Hexagonal YPtGa from first principles

YPtGa was modelled from YPtIn (P-62m) by replacing In by Ga.

VASP relaxed the cell in r2SCAN, with PBE PAW potentials (Ga_d, Y_sv, Pt), a 450 eV cutoff, Gaussian smearing of 0.1 eV. A copy was also relaxed with PBEsol (GPAW), the machine-learned potential PET-OMat-S and LDA (VASP).

Computing times, on virtual CPUs of a shared Intel Xeon server
Method | k-points | One run
r2SCAN (VASP) | 5×5×8 | not given
r2SCAN (GPAW) | 5×5×8 | 5.9 min on 8 CPUs
PBEsol (GPAW) | 5×5×8 | 1.8 min on 2 CPUs
LDA (VASP) | 5×5×8 | not given
LAK (VASP) | 5×5×8 | not given
PET-OMat-S | n/a | under 1 s on 1 CPU
One run is the wall time to compute the 9-atom cell from scratch, at fixed geometry with those k-points, plus any analysis of its bands, orbitals and charges, which differs between methods.

The density of states is a broadened average over interpolated bands, and can be 20% or more from the value at the Fermi level itself.

Formation energy (eV/atom): r2SCAN gives −1.188, PBEsol gives −1.104, PET-OMat-S gives −1.095, LDA gives −1.126
Volume per atom (Å³): r2SCAN gives 19.54, PBEsol gives 19.08, PET-OMat-S gives 19.87, LDA gives 18.61
Bulk modulus (GPa): PET-OMat-S gives 104
Density of states at E_F (states/eV per atom): r2SCAN gives 0.66, PBEsol gives 0.67, LDA gives 0.66

It has no band gap in r2SCAN.

At 0 K, PET-OMat-S finds no imaginary vibration in a supercell of 18 atoms.

The crystal is hexagonal, P-62m (No. 189), with a = 7.344 Å, c = 3.765 Å. Its sites are Y 3g (0, 0.4070, 1/2); Ga 3f (0, 0.7443, 0); Pt 1b (0, 0, 1/2), 2c (1/3, 2/3, 0).